Ti3TaNb2GeSi2 (Ima2)

This crystal was modelled from Ti3Nb3GeSi2 (P-62m) by replacing 33.3% of the Nb by Ta in an ordered pattern, then rearranging the Ta and Nb atoms into a pattern of space group Ima2.

The geometry is from r2SCAN (our DFT code, 500 eV cutoff) under symmetry constraints. Single-point runs followed with the hybrid HSE06 (our DFT code). Values from the machine-learned potential PET-OMAD-S follow a separate relaxation.

Computing times, on virtual CPUs of a shared AMD EPYC server
Method | k-points | One run
r2SCAN (our DFT code) | 5×5×5 | 2.5 min on 1 CPU
r2SCAN (GPAW) | 5×5×5 | not given
v2-sregTM (VASP) | 5×5×5 | not given
revTPSS (VASP) | 5×5×5 | not given
HSE06 (our DFT code) | 5×5×5 | 2.7 min on 8 CPUs
PET-OMAD-S | n/a | under 1 s on 1 CPU
One run is the wall time to compute the 18-atom cell from scratch, at fixed geometry with those k-points, plus any analysis of its bands, orbitals and charges, which differs between methods.

HSE06 tends to make a metal's bands too wide and its moments too large, so a GGA is often nearer to measurement. The density of states is a broadened average over interpolated bands, and can be 20% or more from the value at the Fermi level itself. The k-mesh alone can make changes of about 3% in the density of states, so its trend here is hardly resolved.

Orthorhombic, Ima2 (No. 46), with a = 7.106 Å, b = 11.857 Å, c = 6.833 Å
Si 8c (0.501, 0.1671, 0.500)
Ti 4a (0, 0, 0.259), 8c (0.001, 0.6288, 0.371)
Ge 4b (1/4, 0.0006, 0.001)
Nb 4b (1/4, 0.4999, 0.082), 4b (1/4, 0.2090, 0.209)
Ta 4b (3/4, 0.2083, 0.208)

At 0 K, PET-OMAD-S finds no imaginary vibration in a supercell of 36 atoms.

Formation energy (eV/atom): r2SCAN gives −0.666, PET-OMAD-S gives −0.679
Volume per atom (Å³): r2SCAN gives 15.99, PET-OMAD-S gives 15.72
Bulk modulus (GPa): PET-OMAD-S gives 163
Density of states within 0.4 eV of E_F (states/eV per atom): r2SCAN gives 0.74, HSE06 gives 0.56

It has no band gap in r2SCAN, and the states at the Fermi level are mainly Ti d. It has none in HSE06 either.